Relaxed structures: TiNbSi2

A uniaxial stress strained TiNbSi2 along [010]. Positive strain is tensile. Indices refer to the conventional cell of the ordered crystal (Pmmm). The atoms and the rest of the lattice relaxed, so that the only stress is the imposed one.

TiNbSi2 (Pmmm), unstable to distortion according to a learned potential, relaxed in r2SCAN (VASP):
{"group": "Pmmm", "cell": {"a": 3.57, "b": 3.761, "c": 4.501}, "sites": [["Nb", "1a", 0, 0, 0], ["Si", "1f", 0.5, 0.5, 0], ["Si", "1g", 0, 0.5, 0.5], ["Ti", "1d", 0.5, 0, 0.5]]}

TiNbSi2 (Pmmm), unstable to distortion according to a learned potential, relaxed in PBE (CP2K):
{"group": "Pmmm", "cell": {"a": 3.579, "b": 3.773, "c": 4.553}, "sites": [["Nb", "1a", 0, 0, 0], ["Si", "1f", 0.5, 0.5, 0], ["Si", "1g", 0, 0.5, 0.5], ["Ti", "1d", 0.5, 0, 0.5]]}

TiNbSi2 (Pmmm), -3% uniaxial strain along [010], relaxed in LDA (VASP):
{"group": "Pmmm", "cell": {"a": 3.582, "b": 3.627, "c": 4.462}, "sites": [["Nb", "1a", 0, 0, 0], ["Si", "1f", 0.5, 0.5, 0], ["Si", "1g", 0, 0.5, 0.5], ["Ti", "1d", 0.5, 0, 0.5]]}

TiNbSi2 (Pmmm), -3% uniaxial strain along [010], relaxed in PBE (CP2K):
{"group": "Pmmm", "cell": {"a": 3.64, "b": 3.66, "c": 4.591}, "sites": [["Nb", "1a", 0, 0, 0], ["Si", "1f", 0.5, 0.5, 0], ["Si", "1g", 0, 0.5, 0.5], ["Ti", "1d", 0.5, 0, 0.5]]}

TiNbSi2 (Pmmm), -1.5% uniaxial strain along [010], relaxed in LDA (VASP):
{"group": "Pmmm", "cell": {"a": 3.551, "b": 3.683, "c": 4.444}, "sites": [["Nb", "1a", 0, 0, 0], ["Si", "1f", 0.5, 0.5, 0], ["Si", "1g", 0, 0.5, 0.5], ["Ti", "1d", 0.5, 0, 0.5]]}

TiNbSi2 (Pmmm), -1.5% uniaxial strain along [010], relaxed in PBE (CP2K):
{"group": "Pmmm", "cell": {"a": 3.609, "b": 3.716, "c": 4.571}, "sites": [["Nb", "1a", 0, 0, 0], ["Si", "1f", 0.5, 0.5, 0], ["Si", "1g", 0, 0.5, 0.5], ["Ti", "1d", 0.5, 0, 0.5]]}

TiNbSi2 (Pmmm), +1.5% uniaxial strain along [010], relaxed in LDA (VASP):
{"group": "Pmmm", "cell": {"a": 3.489, "b": 3.796, "c": 4.406}, "sites": [["Nb", "1a", 0, 0, 0], ["Si", "1f", 0.5, 0.5, 0], ["Si", "1g", 0, 0.5, 0.5], ["Ti", "1d", 0.5, 0, 0.5]]}

TiNbSi2 (Pmmm), +1.5% uniaxial strain along [010], relaxed in PBE (CP2K):
{"group": "Pmmm", "cell": {"a": 3.548, "b": 3.829, "c": 4.535}, "sites": [["Nb", "1a", 0, 0, 0], ["Si", "1f", 0.5, 0.5, 0], ["Si", "1g", 0, 0.5, 0.5], ["Ti", "1d", 0.5, 0, 0.5]]}

TiNbSi2 (Pmmm), +3% uniaxial strain along [010], relaxed in LDA (VASP):
{"group": "Pmmm", "cell": {"a": 3.459, "b": 3.852, "c": 4.379}, "sites": [["Nb", "1a", 0, 0, 0], ["Si", "1f", 0.5, 0.5, 0], ["Si", "1g", 0, 0.5, 0.5], ["Ti", "1d", 0.5, 0, 0.5]]}

TiNbSi2 (Pmmm), +3% uniaxial strain along [010], relaxed in r2SCAN (VASP):
{"group": "Pmmm", "cell": {"a": 3.51, "b": 3.874, "c": 4.464}, "sites": [["Nb", "1a", 0, 0, 0], ["Si", "1f", 0.5, 0.5, 0], ["Si", "1g", 0, 0.5, 0.5], ["Ti", "1d", 0.5, 0, 0.5]]}

TiNbSi2 (Pmmm), +3% uniaxial strain along [010], relaxed in PBE (CP2K):
{"group": "Pmmm", "cell": {"a": 3.517, "b": 3.886, "c": 4.515}, "sites": [["Nb", "1a", 0, 0, 0], ["Si", "1f", 0.5, 0.5, 0], ["Si", "1g", 0, 0.5, 0.5], ["Ti", "1d", 0.5, 0, 0.5]]}

TiNbSi2 (Pmmm), +3% uniaxial strain along [010], other dimensions held, relaxed in LDA (VASP):
{"group": "Pmmm", "cell": {"a": 3.52, "b": 3.852, "c": 4.428}, "sites": [["Nb", "1a", 0, 0, 0], ["Si", "1f", 0.5, 0.5, 0], ["Si", "1g", 0, 0.5, 0.5], ["Ti", "1d", 0.5, 0, 0.5]]}

TiNbSi2 (Pmmm), +3% uniaxial strain along [010], other dimensions held, relaxed in PBE (CP2K):
{"group": "Pmmm", "cell": {"a": 3.579, "b": 3.886, "c": 4.553}, "sites": [["Nb", "1a", 0, 0, 0], ["Si", "1f", 0.5, 0.5, 0], ["Si", "1g", 0, 0.5, 0.5], ["Ti", "1d", 0.5, 0, 0.5]]}
